Relaxed structures: ScB2

In ScB2, every B atom was replaced by C, Al, P or Ga. Each began in the structure of ScB2, and the atoms and the lattice relaxed within its symmetry.

ScB2 (P6/mmm), relaxed in MS0 (VASP):
{"group": "P6/mmm", "cell": {"a": 3.136, "c": 3.55}, "sites": [["B", "2d", "1/3", "2/3", 0.5], ["Sc", "1a", 0, 0, 0]]}

ScB2 (P6/mmm), relaxed in HSE03 (our DFT code):
{"group": "P6/mmm", "cell": {"a": 3.137, "c": 3.512}, "sites": [["B", "2d", "1/3", "2/3", 0.5], ["Sc", "1a", 0, 0, 0]]}

ScC2 (P6/mmm), unstable to distortion according to a learned potential, relaxed in PBEsol (our DFT code):
{"group": "P6/mmm", "cell": {"a": 2.758, "c": 3.719}, "sites": [["C", "2d", "1/3", "2/3", 0.5], ["Sc", "1a", 0, 0, 0]]}

ScC2 (P6/mmm), unstable to distortion according to a learned potential, relaxed in AM05 (VASP):
{"group": "P6/mmm", "cell": {"a": 2.756, "c": 3.725}, "sites": [["C", "2d", "1/3", "2/3", 0.5], ["Sc", "1a", 0, 0, 0]]}

ScC2 (P6/mmm), unstable to distortion according to a learned potential, relaxed in MS0 (VASP):
{"group": "P6/mmm", "cell": {"a": 2.75, "c": 3.885}, "sites": [["C", "2d", "1/3", "2/3", 0.5], ["Sc", "1a", 0, 0, 0]]}

ScC2 (P6/mmm), unstable to distortion according to a learned potential, relaxed in HSE06 (our DFT code):
{"group": "P6/mmm", "cell": {"a": 2.761, "c": 3.738}, "sites": [["C", "2d", "1/3", "2/3", 0.5], ["Sc", "1a", 0, 0, 0]]}

ScC2 (P6/mmm), unstable to distortion according to a learned potential, relaxed in HSE03 (our DFT code):
{"group": "P6/mmm", "cell": {"a": 2.761, "c": 3.745}, "sites": [["C", "2d", "1/3", "2/3", 0.5], ["Sc", "1a", 0, 0, 0]]}

ScAl2 (P6/mmm), relaxed in PBEsol (our DFT code):
{"group": "P6/mmm", "cell": {"a": 4.443, "c": 3.152}, "sites": [["Al", "2d", "1/3", "2/3", 0.5], ["Sc", "1a", 0, 0, 0]]}

ScAl2 (P6/mmm), relaxed in AM05 (VASP):
{"group": "P6/mmm", "cell": {"a": 4.449, "c": 3.144}, "sites": [["Al", "2d", "1/3", "2/3", 0.5], ["Sc", "1a", 0, 0, 0]]}

ScAl2 (P6/mmm), relaxed in MS0 (VASP):
{"group": "P6/mmm", "cell": {"a": 4.45, "c": 3.238}, "sites": [["Al", "2d", "1/3", "2/3", 0.5], ["Sc", "1a", 0, 0, 0]]}

ScAl2 (P6/mmm), relaxed in HSE06 (our DFT code):
{"group": "P6/mmm", "cell": {"a": 4.468, "c": 3.16}, "sites": [["Al", "2d", "1/3", "2/3", 0.5], ["Sc", "1a", 0, 0, 0]]}

ScAl2 (P6/mmm), relaxed in HSE03 (our DFT code):
{"group": "P6/mmm", "cell": {"a": 4.473, "c": 3.161}, "sites": [["Al", "2d", "1/3", "2/3", 0.5], ["Sc", "1a", 0, 0, 0]]}

ScP2 (P6/mmm), unstable to distortion according to a learned potential, relaxed in AM05 (VASP):
{"group": "P6/mmm", "cell": {"a": 4.025, "c": 3.436}, "sites": [["P", "2d", "1/3", "2/3", 0.5], ["Sc", "1a", 0, 0, 0]]}

ScP2 (P6/mmm), unstable to distortion according to a learned potential, relaxed in MS0 (VASP):
{"group": "P6/mmm", "cell": {"a": 4.103, "c": 3.503}, "sites": [["P", "2d", "1/3", "2/3", 0.5], ["Sc", "1a", 0, 0, 0]]}

ScP2 (P6/mmm), unstable to distortion according to a learned potential, relaxed in HSE06 (our DFT code):
{"group": "P6/mmm", "cell": {"a": 4.071, "c": 3.46}, "sites": [["P", "2d", "1/3", "2/3", 0.5], ["Sc", "1a", 0, 0, 0]]}

ScP2 (P6/mmm), unstable to distortion according to a learned potential, relaxed in HSE03 (our DFT code):
{"group": "P6/mmm", "cell": {"a": 4.074, "c": 3.463}, "sites": [["P", "2d", "1/3", "2/3", 0.5], ["Sc", "1a", 0, 0, 0]]}

ScGa2 (P6/mmm), relaxed in PBEsol (our DFT code):
{"group": "P6/mmm", "cell": {"a": 4.266, "c": 3.249}, "sites": [["Ga", "2d", "1/3", "2/3", 0.5], ["Sc", "1a", 0, 0, 0]]}

ScGa2 (P6/mmm), relaxed in AM05 (VASP):
{"group": "P6/mmm", "cell": {"a": 4.269, "c": 3.245}, "sites": [["Ga", "2d", "1/3", "2/3", 0.5], ["Sc", "1a", 0, 0, 0]]}

ScGa2 (P6/mmm), relaxed in MS0 (VASP):
{"group": "P6/mmm", "cell": {"a": 4.281, "c": 3.317}, "sites": [["Ga", "2d", "1/3", "2/3", 0.5], ["Sc", "1a", 0, 0, 0]]}

ScGa2 (P6/mmm), relaxed in HSE06 (our DFT code):
{"group": "P6/mmm", "cell": {"a": 4.351, "c": 3.205}, "sites": [["Ga", "2d", "1/3", "2/3", 0.5], ["Sc", "1a", 0, 0, 0]]}

ScGa2 (P6/mmm), relaxed in HSE03 (our DFT code):
{"group": "P6/mmm", "cell": {"a": 4.36, "c": 3.205}, "sites": [["Ga", "2d", "1/3", "2/3", 0.5], ["Sc", "1a", 0, 0, 0]]}

ScC2 (P6/mmm), held on the lattice of ScB2, relaxed in AM05 (VASP):
{"group": "P6/mmm", "cell": {"a": 3.128, "c": 3.482}, "sites": [["C", "2d", "1/3", "2/3", 0.5], ["Sc", "1a", 0, 0, 0]]}

ScC2 (P6/mmm), held on the lattice of ScB2, relaxed in MS0 (VASP):
{"group": "P6/mmm", "cell": {"a": 3.136, "c": 3.55}, "sites": [["C", "2d", "1/3", "2/3", 0.5], ["Sc", "1a", 0, 0, 0]]}

ScC2 (P6/mmm), held on the lattice of ScB2, relaxed in HSE06 (our DFT code):
{"group": "P6/mmm", "cell": {"a": 3.137, "c": 3.51}, "sites": [["C", "2d", "1/3", "2/3", 0.5], ["Sc", "1a", 0, 0, 0]]}

ScC2 (P6/mmm), held on the lattice of ScB2, relaxed in HSE03 (our DFT code):
{"group": "P6/mmm", "cell": {"a": 3.137, "c": 3.512}, "sites": [["C", "2d", "1/3", "2/3", 0.5], ["Sc", "1a", 0, 0, 0]]}
